Relaxed structures: CdBiO2Cl

One point defect at a time was put into a sheet of CdBiO2Cl: Bi vacancy; Cd vacancy. The perfect cell has 20 atoms. Its lattice was held, and the atoms relaxed.

A sheet of CdBiO2Cl, relaxed in PBEsol (VASP):
20
Lattice="0 -8.4838 0 7.4608 4.2419 0 0 0 19.4363" pbc="T T F"
Cl 5.409 -3.181 6.741
Cl 5.409 1.06 6.741
Bi 2.937 -3.181 8.49
Bi 2.937 1.06 8.49
Cd 6.492 -3.181 8.89
Cd 6.492 1.06 8.89
O 3.082 -5.302 9.306
O 3.082 -1.06 9.306
O 1.111 -7.423 9.62
O 1.111 -3.181 9.62
O 6.349 -1.06 9.816
O 6.349 3.181 9.816
O 4.378 -3.181 10.131
O 4.378 1.06 10.131
Cd 0.969 -5.302 10.546
Cd 0.969 -1.06 10.546
Bi 4.524 -5.302 10.947
Bi 4.524 -1.06 10.947
Cl 2.052 -5.302 12.695
Cl 2.052 -1.06 12.695

A neutral Bi vacancy in a sheet of CdBiO2Cl, 20-atom cell, spin-polarized, relaxed in PBEsol (VASP):
19
Lattice="0 -8.4838 0 7.4608 4.2419 0 0 0 19.4363" pbc="T T F"
Cl 0.151 -3.181 6.781
Cl 5.132 -3.181 6.818
Bi 2.539 -3.181 8.406
Cd 6.381 -3.181 8.836
Cd 6.412 1.06 8.932
O 2.805 -5.302 9.177
O 2.805 -1.06 9.177
O 6.154 -1.051 9.622
O 6.154 3.172 9.622
O 1.002 -3.181 9.938
O 0.479 -7.423 10.245
O 4.23 -3.181 10.197
Cd 0.89 -5.357 10.492
Cd 0.89 -1.006 10.492
Bi 4.272 -5.344 10.608
Bi 4.272 -1.019 10.608
O 4.688 1.06 10.77
Cl 2.481 -5.206 12.581
Cl 2.481 -1.157 12.581

A neutral Cd vacancy in a sheet of CdBiO2Cl, 20-atom cell, relaxed in PBEsol (VASP):
19
Lattice="0 -8.4838 0 7.4608 4.2419 0 0 0 19.4363" pbc="T T F"
Cl 3.596 1.06 6.513
Cl 5.621 -3.181 6.609
Bi 3.079 -3.181 8.448
Cd 6.544 -3.181 8.81
Bi 3.139 1.06 8.893
O 3.301 -5.345 9.294
O 3.301 -1.018 9.294
O 1.217 -7.423 9.481
O 1.292 -3.181 9.461
O 6.407 -1.31 9.929
O 6.407 3.431 9.929
O 4.296 -3.181 10.236
Cd 0.955 -5.1 10.446
Cd 0.955 -1.263 10.446
O 4.51 1.06 10.438
Bi 4.685 -5.217 11.065
Bi 4.685 -1.146 11.065
Cl 2.06 -5.34 12.574
Cl 2.06 -1.023 12.574
